Relaxed structures: TiZnIn2

In TiZnIn2, one Zn atom in 8 was replaced by Ga or Cd. All runs used one cell of 32 atoms, in which the atoms and the lattice relaxed.

TiZnIn2 (P4/mmm), relaxed in r2SCAN+SOC:
{"group": "P4/mmm", "cell": {"a": 4.24, "c": 4.122}, "sites": [["In", "2e", 0, 0.5, 0.5], ["Ti", "1a", 0, 0, 0], ["Zn", "1c", 0.5, 0.5, 0]]}

Ga substituting for Zn in TiZnIn2 (P4/mmm), 1 in 8, relaxed in r2SCAN:
{"group": "I4/mmm", "cell": {"a": 8.469, "c": 16.599}, "sites": [["Ga", "2a", 0, 0, 0], ["In", "16n", 0, 0.2492, 0.3763], ["In", "16n", 0, 0.2523, 0.1278], ["Ti", "8f", 0.25, 0.25, 0.25], ["Ti", "8h", 0.2437, 0.2437, 0], ["Zn", "2b", 0, 0, 0.5], ["Zn", "4c", 0, 0.5, 0], ["Zn", "4d", 0, 0.5, 0.25], ["Zn", "4e", 0, 0, 0.2512]]}

Ga substituting for Zn in TiZnIn2 (P4/mmm), 1 in 8, relaxed in PBEsol:
{"group": "I4/mmm", "cell": {"a": 8.408, "c": 16.466}, "sites": [["Ga", "2a", 0, 0, 0], ["In", "16n", 0, 0.2493, 0.3764], ["In", "16n", 0, 0.2523, 0.1279], ["Ti", "8f", 0.25, 0.25, 0.25], ["Ti", "8h", 0.2434, 0.2434, 0], ["Zn", "2b", 0, 0, 0.5], ["Zn", "4c", 0, 0.5, 0], ["Zn", "4d", 0, 0.5, 0.25], ["Zn", "4e", 0, 0, 0.2512]]}

Ga substituting for Zn in TiZnIn2 (P4/mmm), 1 in 8, relaxed in r2SCAN+SOC:
{"group": "I4/mmm", "cell": {"a": 8.466, "c": 16.598}, "sites": [["Ga", "2a", 0, 0, 0], ["In", "16n", 0, 0.2492, 0.3763], ["In", "16n", 0, 0.2523, 0.1278], ["Ti", "8f", 0.25, 0.25, 0.25], ["Ti", "8h", 0.2439, 0.2439, 0], ["Zn", "2b", 0, 0, 0.5], ["Zn", "4c", 0, 0.5, 0], ["Zn", "4d", 0, 0.5, 0.25], ["Zn", "4e", 0, 0, 0.2511]]}

Ga substituting for Zn in TiZnIn2 (P4/mmm), 1 in 8, relaxed in HSE06:
{"group": "I4/mmm", "cell": {"a": 8.487, "c": 16.605}, "sites": [["Ga", "2b", 0, 0, 0.5], ["In", "16n", 0, 0.2494, 0.1239], ["In", "16n", 0, 0.2522, 0.3723], ["Ti", "8f", 0.25, 0.25, 0.25], ["Ti", "8h", 0.244, 0.244, 0.5], ["Zn", "2a", 0, 0, 0], ["Zn", "4c", 0, 0.5, 0], ["Zn", "4d", 0, 0.5, 0.25], ["Zn", "4e", 0, 0, 0.2489]]}

Cd substituting for Zn in TiZnIn2 (P4/mmm), 1 in 8, relaxed in r2SCAN:
{"group": "I4/mmm", "cell": {"a": 8.516, "c": 16.555}, "sites": [["Cd", "2b", 0, 0, 0.5], ["In", "16n", 0, 0.2493, 0.1254], ["In", "16n", 0, 0.2531, 0.3737], ["Ti", "8f", 0.25, 0.25, 0.25], ["Ti", "8h", 0.2463, 0.2463, 0], ["Zn", "2a", 0, 0, 0], ["Zn", "4c", 0, 0.5, 0], ["Zn", "4d", 0, 0.5, 0.25], ["Zn", "4e", 0, 0, 0.2505]]}

Cd substituting for Zn in TiZnIn2 (P4/mmm), 1 in 8, relaxed in PBEsol:
{"group": "I4/mmm", "cell": {"a": 8.45, "c": 16.429}, "sites": [["Cd", "2a", 0, 0, 0], ["In", "16n", 0, 0.2492, 0.3746], ["In", "16n", 0, 0.253, 0.1262], ["Ti", "8f", 0.25, 0.25, 0.25], ["Ti", "8h", 0.2463, 0.2463, 0.5], ["Zn", "2b", 0, 0, 0.5], ["Zn", "4c", 0, 0.5, 0], ["Zn", "4d", 0, 0.5, 0.25], ["Zn", "4e", 0, 0, 0.2494]]}

Cd substituting for Zn in TiZnIn2 (P4/mmm), 1 in 8, relaxed in r2SCAN+SOC:
{"group": "I4/mmm", "cell": {"a": 8.513, "c": 16.551}, "sites": [["Cd", "2b", 0, 0, 0.5], ["In", "16n", 0, 0.2493, 0.1254], ["In", "16n", 0, 0.2531, 0.3737], ["Ti", "8f", 0.25, 0.25, 0.25], ["Ti", "8h", 0.2463, 0.2463, 0], ["Zn", "2a", 0, 0, 0], ["Zn", "4c", 0, 0.5, 0], ["Zn", "4d", 0, 0.5, 0.25], ["Zn", "4e", 0, 0, 0.2505]]}

Cd substituting for Zn in TiZnIn2 (P4/mmm), 1 in 8, relaxed in HSE06:
{"group": "I4/mmm", "cell": {"a": 8.531, "c": 16.57}, "sites": [["Cd", "2b", 0, 0, 0.5], ["In", "16n", 0, 0.2493, 0.1252], ["In", "16n", 0, 0.2528, 0.3737], ["Ti", "8f", 0.25, 0.25, 0.25], ["Ti", "8h", 0.2468, 0.2468, 0], ["Zn", "2a", 0, 0, 0], ["Zn", "4c", 0, 0.5, 0], ["Zn", "4d", 0, 0.5, 0.25], ["Zn", "4e", 0, 0, 0.2504]]}
